Crystal record: Tl2CsScF6 (I4/m)

Tl2CsScF6 was modelled from Rb2KScF6 (I4/m) by replacing K by Cs, then replacing Rb by Tl.

How was it computed?
Structure relaxed by r2SCAN in the program VASP. Also run on that structure: MS2 (GPAW). Relaxed separately: PBEsol (Quantum ESPRESSO) and the machine-learned potential PET-MAD-S 1.6+D3(BJ).

Computing times, on virtual CPUs of a shared Intel Xeon server
Method | k-points | One run
r2SCAN (VASP) | 5×5×5 | not given
r2SCAN (GPAW) | 5×5×5 | 5 min on 8 CPUs
PBEsol (Quantum ESPRESSO) | 5×5×5 | not given
MS2 (GPAW) | 5×5×5 | 5.6 min on 8 CPUs
PET-MAD-S 1.6+D3(BJ) | n/a | under 1 s on 1 CPU
One run is the wall time to compute the 10-atom cell from scratch, at fixed geometry with those k-points, plus any analysis of its bands, orbitals and charges, which differs between methods.

A machine-learned potential finds that this structure, once disturbed, distorts and gains at least 24 meV per atom. Spin-orbit coupling is left out of the properties listed below, though the crystal holds Tl.

Where are the atoms?
The crystal is tetragonal, I4/m (No. 87), with a = 6.462 Å, c = 9.657 Å. Its sites are F 8h (0.097, 0.298, 0), 4e (0, 0, 0.210); Cs 2b (0, 0, 1/2); Sc 2a (0, 0, 0); Tl 4d (0, 1/2, 1/4). Cs has 6 F at 2.80 to 2.91 Å; Sc has 6 F at 2.03 Å; Tl has 8 F at 2.81 to 3.25 Å.

What does the calculation predict?
Property | r2SCAN | PBEsol | PET-MAD-S 1.6+D3(BJ) | MS2
Band gap (eV) | 4.50 | 4.00 | n/a | 4.08
Formation energy (eV/atom) | −3.072 | −2.822 | −3.109 | n/a
Volume per atom (Å³) | 20.16 | 19.77 | 19.81 | n/a
Harmonic-mean electron mass (m_e) | 0.544 | 0.528 | n/a | n/a
Harmonic-mean hole mass (m_e) | n/a | 1.44 | n/a | n/a

In r2SCAN the gap is indirect; the valence edge is mainly F p and Tl s; the conduction edge is mainly Tl p.

What is known of its stability?
At 0 K, PET-MAD-S 1.6+D3(BJ) finds it unstable, with imaginary vibration at the zone centre (down to 63i cm⁻¹).